Relaxed structures: Pd2AuAl

In Pd2AuAl, every Au atom was replaced by Ag or Pt. Each began in the structure of Pd2AuAl, and the atoms and the lattice relaxed within its symmetry.

Pd2AuAl (P4/mmm), relaxed in SG4 (VASP):
{"group": "P4/mmm", "cell": {"a": 2.91, "c": 6.99}, "sites": [["Al", "1d", 0.5, 0.5, 0.5], ["Au", "1c", 0.5, 0.5, 0], ["Pd", "2g", 0, 0, 0.2815]]}

Pd2AuAl (P4/mmm), relaxed in LDA (Quantum ESPRESSO):
{"group": "P4/mmm", "cell": {"a": 2.887, "c": 6.935}, "sites": [["Al", "1d", 0.5, 0.5, 0.5], ["Au", "1c", 0.5, 0.5, 0], ["Pd", "2g", 0, 0, 0.2818]]}

Pd2AuAl (P4/mmm), relaxed in r2SCAN+SOC (VASP):
{"group": "P4/mmm", "cell": {"a": 2.927, "c": 7.06}, "sites": [["Al", "1d", 0.5, 0.5, 0.5], ["Au", "1c", 0.5, 0.5, 0], ["Pd", "2g", 0, 0, 0.2841]]}

Pd2AuAl (P4/mmm), relaxed in HSE06 (VASP):
{"group": "P4/mmm", "cell": {"a": 2.963, "c": 6.91}, "sites": [["Al", "1d", 0.5, 0.5, 0.5], ["Au", "1c", 0.5, 0.5, 0], ["Pd", "2g", 0, 0, 0.2853]]}

Pd2AuAl (P4/mmm), relaxed in HSE03 (VASP):
{"group": "P4/mmm", "cell": {"a": 2.965, "c": 6.915}, "sites": [["Al", "1d", 0.5, 0.5, 0.5], ["Au", "1c", 0.5, 0.5, 0], ["Pd", "2g", 0, 0, 0.2854]]}

Pd2AgAl (P4/mmm), relaxed in r2SCAN (VASP):
{"group": "P4/mmm", "cell": {"a": 2.925, "c": 7.052}, "sites": [["Ag", "1c", 0.5, 0.5, 0], ["Al", "1d", 0.5, 0.5, 0.5], ["Pd", "2g", 0, 0, 0.2835]]}

Pd2AgAl (P4/mmm), relaxed in PBEsol (VASP):
{"group": "P4/mmm", "cell": {"a": 2.906, "c": 6.986}, "sites": [["Ag", "1c", 0.5, 0.5, 0], ["Al", "1d", 0.5, 0.5, 0.5], ["Pd", "2g", 0, 0, 0.2809]]}

Pd2AgAl (P4/mmm), relaxed in HSE06 (VASP):
{"group": "P4/mmm", "cell": {"a": 2.945, "c": 7.01}, "sites": [["Ag", "1c", 0.5, 0.5, 0], ["Al", "1d", 0.5, 0.5, 0.5], ["Pd", "2g", 0, 0, 0.2859]]}

Pd2AgAl (P4/mmm), relaxed in HSE03 (VASP):
{"group": "P4/mmm", "cell": {"a": 2.948, "c": 7.01}, "sites": [["Ag", "1c", 0.5, 0.5, 0], ["Al", "1d", 0.5, 0.5, 0.5], ["Pd", "2g", 0, 0, 0.2859]]}

Pd2PtAl (P4/mmm), relaxed in PBEsol (VASP):
{"group": "P4/mmm", "cell": {"a": 2.833, "c": 7.114}, "sites": [["Al", "1d", 0.5, 0.5, 0.5], ["Pd", "2g", 0, 0, 0.2762], ["Pt", "1c", 0.5, 0.5, 0]]}

Pd2PtAl (P4/mmm), relaxed in SG4 (VASP):
{"group": "P4/mmm", "cell": {"a": 2.83, "c": 7.116}, "sites": [["Al", "1d", 0.5, 0.5, 0.5], ["Pd", "2g", 0, 0, 0.2757], ["Pt", "1c", 0.5, 0.5, 0]]}

Pd2PtAl (P4/mmm), relaxed in LDA (Quantum ESPRESSO):
{"group": "P4/mmm", "cell": {"a": 2.811, "c": 7.062}, "sites": [["Al", "1d", 0.5, 0.5, 0.5], ["Pd", "2g", 0, 0, 0.2766], ["Pt", "1c", 0.5, 0.5, 0]]}

Pd2PtAl (P4/mmm), relaxed in r2SCAN+SOC (VASP):
{"group": "P4/mmm", "cell": {"a": 2.847, "c": 7.175}, "sites": [["Al", "1d", 0.5, 0.5, 0.5], ["Pd", "2g", 0, 0, 0.2787], ["Pt", "1c", 0.5, 0.5, 0]]}

Pd2PtAl (P4/mmm), relaxed in HSE06 (VASP):
{"group": "P4/mmm", "cell": {"a": 2.901, "c": 6.891}, "sites": [["Al", "1d", 0.5, 0.5, 0.5], ["Pd", "2g", 0, 0, 0.2808], ["Pt", "1c", 0.5, 0.5, 0]]}

Pd2PtAl (P4/mmm), relaxed in HSE03 (VASP):
{"group": "P4/mmm", "cell": {"a": 2.9, "c": 6.907}, "sites": [["Al", "1d", 0.5, 0.5, 0.5], ["Pd", "2g", 0, 0, 0.281], ["Pt", "1c", 0.5, 0.5, 0]]}
